Relaxed structures: BiNi2GaO6

Biaxial strain was applied to BiNi2GaO6 in the (11-20) plane. Positive strain is tensile. The atoms and the rest of the lattice relaxed, so that the only stress is the imposed one.

BiNi2GaO6 (R3), spin-polarized, relaxed in HSE06:
{"group": "R3", "cell": {"a": 5.134, "c": 13.974}, "sites": [["Bi", "3a", 0, 0, 0.2745], ["Ga", "3a", 0, 0, 0.7984], ["Ni", "3a", 0, 0, 0.0063], ["Ni", "3a", 0, 0, 0.4893], ["O", "9b", 0.0369, 0.6748, 0.075], ["O", "9b", 0.0919, 0.3388, 0.5607]]}

BiNi2GaO6 (R3), spin-polarized, relaxed in PBEsol:
{"group": "R3", "cell": {"a": 5.159, "c": 13.595}, "sites": [["Bi", "3a", 0, 0, 0.7272], ["Ga", "3a", 0, 0, 0.2055], ["Ni", "3a", 0, 0, 0.5078], ["Ni", "3a", 0, 0, 0.9975], ["O", "9b", 0.0153, 0.4305, 0.7686], ["O", "9b", 0.0175, 0.7036, 0.5935]]}

BiNi2GaO6 (R3), spin-polarized, relaxed in HSEsol:
{"group": "R3", "cell": {"a": 5.092, "c": 13.77}, "sites": [["Bi", "3a", 0, 0, 0.727], ["Ga", "3a", 0, 0, 0.2024], ["Ni", "3a", 0, 0, 0.5102], ["Ni", "3a", 0, 0, 0.9941], ["O", "9b", 0.0058, 0.4286, 0.7718], ["O", "9b", 0.0102, 0.705, 0.5917]]}

BiNi2GaO6 (R3), -1.2% biaxial strain in the (11-20) plane, spin-polarized, relaxed in HSE06:
10
Lattice="3.9501 -2.7716 2.5833 0.458 -5.4367 -0.0094 3.9566 -2.7804 -2.6018" pbc="T T T"
O 4.375 -6.411 -1.521
O 2.345 -5.309 -0.757
O 4.447 -3.697 -0.825
Ga 6.678 -8.763 -0.019
Ni 4.094 -5.383 -0.014
Bi 2.291 -2.995 -0.019
Ni 0.043 -0.074 0
O 5.886 -5.265 0.383
O 3.84 -6.826 1.113
O 3.438 -4.46 1.534

BiNi2GaO6 (R3), -1.2% biaxial strain in the (11-20) plane, spin-polarized, relaxed in PBEsol:
10
Lattice="3.8804 -2.6684 2.6023 0.3703 -5.3453 -0.0068 3.8853 -2.6746 -2.6159" pbc="T T T"
O 4.258 -6.304 -1.572
O 4.346 -3.552 -0.877
O 2.2 -5.195 -0.733
Ga 6.461 -8.478 -0.013
Ni 4.006 -5.269 -0.012
Bi 2.214 -2.894 -0.019
Ni 0.014 -0.029 0
O 5.828 -5.111 0.393
O 3.722 -6.716 1.167
O 3.365 -4.29 1.576

BiNi2GaO6 (R3), -1.2% biaxial strain in the (11-20) plane, spin-polarized, relaxed in r2SCAN:
10
Lattice="3.9269 -2.7336 2.595 0.4227 -5.4063 -0.0069 3.9323 -2.7401 -2.6093" pbc="T T T"
O 4.331 -6.38 -1.543
O 2.283 -5.271 -0.751
O 4.416 -3.638 -0.849
Ga 6.599 -8.66 -0.014
Ni 4.063 -5.344 -0.011
Bi 2.258 -2.951 -0.018
Ni 0.032 -0.056 0
O 5.875 -5.209 0.385
O 3.799 -6.791 1.144
O 3.411 -4.396 1.561

BiNi2GaO6 (R3), -1.2% biaxial strain in the (11-20) plane, spin-polarized, relaxed in HSEsol:
10
Lattice="3.8997 -2.7264 2.5642 0.4366 -5.3679 -0.007 3.9055 -2.7329 -2.5792" pbc="T T T"
O 4.304 -6.338 -1.499
O 4.382 -3.639 -0.821
O 2.301 -5.235 -0.741
Ga 6.574 -8.625 -0.015
Ni 4.037 -5.308 -0.012
Bi 2.246 -2.935 -0.019
Ni 0.04 -0.068 0.001
O 5.816 -5.191 0.368
O 3.795 -6.731 1.119
O 3.394 -4.389 1.52

BiNi2GaO6 (R3), -2.4% biaxial strain in the (11-20) plane, spin-polarized, relaxed in HSE06:
10
Lattice="3.8986 -2.7336 2.6006 0.4524 -5.3706 -0.0182 3.9121 -2.7509 -2.6372" pbc="T T T"
O 4.329 -6.339 -1.539
O 2.311 -5.255 -0.774
O 4.388 -3.65 -0.846
Ga 6.596 -8.645 -0.038
Ni 4.045 -5.324 -0.027
Bi 2.258 -2.938 -0.039
Ni 0.035 -0.078 0.001
O 5.826 -5.206 0.37
O 3.804 -6.75 1.122
O 3.39 -4.399 1.526

BiNi2GaO6 (R3), -2.4% biaxial strain in the (11-20) plane, spin-polarized, relaxed in PBEsol:
10
Lattice="3.831 -2.6334 2.6266 0.3658 -5.2803 -0.0121 3.8403 -2.6446 -2.6518" pbc="T T T"
O 4.212 -6.234 -1.597
O 4.292 -3.508 -0.898
O 2.168 -5.144 -0.746
Ga 6.379 -8.361 -0.025
Ni 3.959 -5.214 -0.021
Bi 2.18 -2.835 -0.037
Ni 0.008 -0.031 -0.001
O 5.766 -5.057 0.392
O 3.684 -6.642 1.185
O 3.323 -4.231 1.581

BiNi2GaO6 (R3), -2.4% biaxial strain in the (11-20) plane, spin-polarized, relaxed in r2SCAN:
10
Lattice="3.8764 -2.6971 2.6154 0.4176 -5.3406 -0.0137 3.8873 -2.7101 -2.644" pbc="T T T"
O 4.286 -6.308 -1.564
O 4.359 -3.593 -0.87
O 2.25 -5.218 -0.766
Ga 6.517 -8.544 -0.028
Ni 4.015 -5.285 -0.021
Bi 2.224 -2.894 -0.036
Ni 0.024 -0.059 0
O 5.814 -5.152 0.378
O 3.763 -6.716 1.158
O 3.365 -4.336 1.559

BiNi2GaO6 (R3), -3.6% biaxial strain in the (11-20) plane, spin-polarized, relaxed in HSE06:
10
Lattice="3.8473 -2.6959 2.6195 0.4469 -5.3046 -0.0261 3.8672 -2.7211 -2.6725" pbc="T T T"
O 4.284 -6.266 -1.557
O 4.33 -3.603 -0.865
O 2.276 -5.202 -0.791
Ga 6.513 -8.528 -0.054
Bi 2.225 -2.88 -0.058
Ni 3.997 -5.264 -0.039
Ni 0.028 -0.082 0.002
O 5.766 -5.148 0.361
O 3.766 -6.675 1.129
O 3.343 -4.34 1.518

BiNi2GaO6 (R3), -3.6% biaxial strain in the (11-20) plane, spin-polarized, relaxed in PBEsol:
10
Lattice="3.7811 -2.5985 2.6517 0.3613 -5.2154 -0.0174 3.7959 -2.6146 -2.6895" pbc="T T T"
O 4.168 -6.163 -1.626
O 4.238 -3.464 -0.922
O 2.137 -5.093 -0.759
Bi 2.147 -2.776 -0.055
Ga 6.296 -8.243 -0.036
Ni 3.913 -5.16 -0.032
Ni 0.003 -0.032 -0.001
O 5.702 -5.003 0.392
O 3.643 -6.569 1.204
O 3.281 -4.171 1.589

BiNi2GaO6 (R3), -3.6% biaxial strain in the (11-20) plane, spin-polarized, relaxed in r2SCAN:
10
Lattice="3.8258 -2.6608 2.6366 0.4124 -5.2749 -0.02 3.8425 -2.6798 -2.6793" pbc="T T T"
O 4.242 -6.234 -1.586
O 4.303 -3.547 -0.889
O 2.217 -5.166 -0.78
Bi 2.191 -2.837 -0.054
Ga 6.435 -8.427 -0.042
Ni 3.967 -5.227 -0.033
Ni 0.019 -0.062 0.001
O 5.751 -5.097 0.374
O 3.724 -6.641 1.171
O 3.318 -4.276 1.557

BiNi2GaO6 (R3), -3.6% biaxial strain in the (11-20) plane, other dimensions held, spin-polarized, relaxed in HSE06:
10
Lattice="3.8573 -2.7086 2.567 0.4469 -5.3047 0 3.8573 -2.7086 -2.567" pbc="T T T"
O 4.268 -6.295 -1.471
O 4.333 -3.608 -0.819
O 2.277 -5.184 -0.733
Ga 6.503 -8.525 0.007
Ni 3.998 -5.261 0.001
Bi 2.211 -2.881 -0.02
Ni 0.032 -0.067 0.004
O 5.761 -5.157 0.37
O 3.792 -6.668 1.141
O 3.355 -4.341 1.521

BiNi2GaO6 (R3), -3.6% biaxial strain in the (11-20) plane, other dimensions held, spin-polarized, relaxed in PBEsol:
10
Lattice="3.7886 -2.6067 2.5796 0.3614 -5.2155 0 3.7886 -2.6067 -2.5796" pbc="T T T"
O 4.153 -6.189 -1.528
O 4.237 -3.468 -0.879
O 2.137 -5.078 -0.71
Ga 6.285 -8.243 0.006
Ni 3.912 -5.151 -0.001
Bi 2.129 -2.772 -0.02
Ni 0.009 -0.026 0.001
O 5.704 -5.01 0.378
O 3.674 -6.562 1.191
O 3.291 -4.177 1.563

BiNi2GaO6 (R3), -3.6% biaxial strain in the (11-20) plane, other dimensions held, spin-polarized, relaxed in r2SCAN:
10
Lattice="3.8342 -2.6704 2.5754 0.4125 -5.275 0 3.8342 -2.6704 -2.5754" pbc="T T T"
O 4.226 -6.263 -1.498
O 4.303 -3.551 -0.847
O 2.217 -5.149 -0.729
Ga 6.424 -8.425 0.006
Ni 3.967 -5.221 0
Bi 2.177 -2.836 -0.02
Ni 0.023 -0.052 0.003
O 5.749 -5.104 0.371
O 3.75 -6.634 1.167
O 3.33 -4.279 1.547
